Relaxed structures: Hg5S3SeTe

Biaxial strain was applied to Hg5S3SeTe in the (0001) plane. Positive strain is tensile. Indices refer to the conventional cell of the ordered crystal (R3m). The atoms and the rest of the lattice relaxed, so that the only stress is the imposed one.

Hg5S3SeTe (R3m), -1.5% biaxial strain in the (0001) plane, relaxed in PBEsol (VASP):
{"group": "R3m", "cell": {"a": 4.218, "c": 53.452}, "sites": [["Hg", "3a", 0, 0, 0.2058], ["Hg", "3a", 0, 0, 0.3946], ["Hg", "3a", 0, 0, 0.6024], ["Hg", "3a", 0, 0, 0.7957], ["Hg", "3a", 0, 0, 0.9986], ["S", "3a", 0, 0, 0.3473], ["S", "3a", 0, 0, 0.5546], ["S", "3a", 0, 0, 0.9509], ["Se", "3a", 0, 0, 0.747], ["Te", "3a", 0, 0, 0.1532]]}

Hg5S3SeTe (R3m), -3% biaxial strain in the (0001) plane, relaxed in PBEsol (VASP):
{"group": "R3m", "cell": {"a": 4.153, "c": 54.231}, "sites": [["Hg", "3a", 0, 0, 0.2054], ["Hg", "3a", 0, 0, 0.394], ["Hg", "3a", 0, 0, 0.6019], ["Hg", "3a", 0, 0, 0.7952], ["Hg", "3a", 0, 0, 0.9981], ["S", "3a", 0, 0, 0.3478], ["S", "3a", 0, 0, 0.555], ["S", "3a", 0, 0, 0.9514], ["Se", "3a", 0, 0, 0.7475], ["Te", "3a", 0, 0, 0.1538]]}

Hg5S3SeTe (R3m), -4.5% biaxial strain in the (0001) plane, relaxed in PBEsol (VASP):
{"group": "R3m", "cell": {"a": 4.089, "c": 55.006}, "sites": [["Hg", "3a", 0, 0, 0.2048], ["Hg", "3a", 0, 0, 0.3936], ["Hg", "3a", 0, 0, 0.6013], ["Hg", "3a", 0, 0, 0.7948], ["Hg", "3a", 0, 0, 0.9975], ["S", "3a", 0, 0, 0.3483], ["S", "3a", 0, 0, 0.5554], ["S", "3a", 0, 0, 0.9519], ["Se", "3a", 0, 0, 0.7481], ["Te", "3a", 0, 0, 0.1542]]}

Hg5S3SeTe (R3m), -4.5% biaxial strain in the (0001) plane, other dimensions held, relaxed in PBEsol (VASP):
{"group": "R3m", "cell": {"a": 4.089, "c": 52.735}, "sites": [["Hg", "3a", 0, 0, 0.2057], ["Hg", "3a", 0, 0, 0.3939], ["Hg", "3a", 0, 0, 0.6022], ["Hg", "3a", 0, 0, 0.7952], ["Hg", "3a", 0, 0, 0.9982], ["S", "3a", 0, 0, 0.3473], ["S", "3a", 0, 0, 0.555], ["S", "3a", 0, 0, 0.9511], ["Se", "3a", 0, 0, 0.7473], ["Te", "3a", 0, 0, 0.154]]}
